Crystal record: In3BN2As2 (Pmm2)

This crystal was derived from In3AlN2P2 (Pmm2; itself made from InN by substitution) by replacing P by As, then replacing Al by B.

VASP relaxed the cell in r2SCAN, with PBE PAW potentials (B, N, As, In_d), a 520 eV cutoff, Gaussian smearing of 0.1 eV. That geometry also served for the hybrid HSE06 (VASP). A copy was also relaxed with PBEsol (Quantum ESPRESSO) and the machine-learned potential PET-MAD-S 1.6.

Computing times, on virtual CPUs of a shared Intel Xeon server
Method | k-points | One run
r2SCAN (VASP) | 11×5×7 | not given
r2SCAN (GPAW) | 11×5×7 | 4.7 min on 8 CPUs
PBEsol (Quantum ESPRESSO) | 11×5×7 | not given
LAK (VASP) | 11×5×7 | not given
OFR2 (VASP) | 11×5×7 | not given
HSE06 (VASP) | 10×4×6 | not given
PET-MAD-S 1.6 | n/a | under 1 s on 1 CPU
One run is the wall time to compute the 8-atom cell from scratch, at fixed geometry with those k-points, plus any analysis of its bands, orbitals and charges, which differs between methods. HSE06 (VASP) takes its exact exchange from every second k-point along each axis.

The cell's proportions changed by 42% as it relaxed. A machine-learned potential finds that this structure, once disturbed, distorts and gains at least 138 meV per atom. HSE06 tends to make a metal's bands too wide and its moments too large, so a GGA is often nearer to measurement. The density of states is a broadened average over interpolated bands, and can be 20% or more from the value at the Fermi level itself.

{"space_group": "Pmm2 (No. 25)", "abc_angstrom": [2.892, 7.905, 6.285], "angles": [90, 90, 90], "sites": [["N", "1a", 0, 0, 0.3313], ["N", "1b", 0, 0.5, 0.219], ["B", "1c", 0.5, 0, 0.4383], ["As", "2h", 0.5, 0.2088, 0.6761], ["In", "2g", 0, 0.2416, 0.0951], ["In", "1d", 0.5, 0.5, 0.4689]]}

At 0 K, PET-MAD-S 1.6 finds it unstable, with imaginary vibration at the zone centre (down to 66i cm⁻¹). In r2SCAN it is unstable against its elements.

Method | Formation energy (eV/atom) | Volume per atom (Å³) | Density of states at E_F (states/eV per atom)
r2SCAN | 0.212 | 17.96 | 0.39
HSE06 | n/a | n/a | 0.31
PBEsol | 0.225 | 17.57 | 0.39
PET-MAD-S 1.6 | 0.196 | 17.72 | n/a

It has no band gap in r2SCAN. It has none in HSE06 either.